Ga2Te2Se (Cc)

Ga2Te2Se was derived from Ga2S2Se (Cc; itself made from Ga2S3 by substitution) by replacing S by Te.

Method
PBEsol: plane-wave DFT (GPAW), gave the structure
B3LYP: hybrid DFT (VASP), at the PBEsol geometry
MACE-MPA-0: machine-learned potential, relaxed for itself

Computing times, on virtual CPUs of a shared server
Method | k-points | One run
PBEsol (GPAW) | 5×5×4 | 3.1 min on 2 CPUs
r2SCAN+D4 (VASP) | 5×5×4 | not given
B3LYP (VASP) | 3×3×2 | not given
MACE-MPA-0 | n/a | under 1 s on 1 CPU
One run is the wall time to compute the 10-atom cell from scratch, at fixed geometry with those k-points, plus any analysis of its bands, orbitals and charges, which differs between methods.

Spin-orbit coupling is left out of the properties listed below, though the crystal holds Te.

Structure
The crystal is monoclinic (Cc). Its primitive cell in extended XYZ format, in Å:
10
Lattice="6.1011 -3.5056 -0.0463 6.1011 3.5056 -0.0463 -4.001 0 6.7964" pbc="T T T"
Te 6.075 -0.853 3.277
Te 4.074 0.853 6.675
Te 1.856 -0.574 3.284
Te -0.144 0.574 6.682
Ga 8.279 0.397 2.502
Ga 6.279 -0.397 5.9
Ga 4.08 0.715 2.522
Ga 2.08 -0.715 5.92
Se 6.125 -2.891 0.062
Se 4.125 2.891 3.46

Properties
Band gap (eV): PBEsol gives 0.94, B3LYP gives 2.12
Formation energy (eV/atom): PBEsol gives −0.364, MACE-MPA-0 gives −0.441
Volume per atom (Å³): PBEsol gives 28.94, MACE-MPA-0 gives 31.06
Bulk modulus (GPa): MACE-MPA-0 gives 25
Harmonic-mean electron mass (m_e): PBEsol gives 0.224
Harmonic-mean hole mass (m_e): PBEsol gives 0.32

In PBEsol the gap is direct; the valence edge is mainly Se p and Te p; the conduction edge is mainly Ga s and Te p.

Experiment
A sample of this composition has been made, with a cell that fits F-43m (Abdul-Jabbar et al., 2015).

Stability
At 0 K, MACE-MPA-0 finds no imaginary vibration in a supercell of 80 atoms.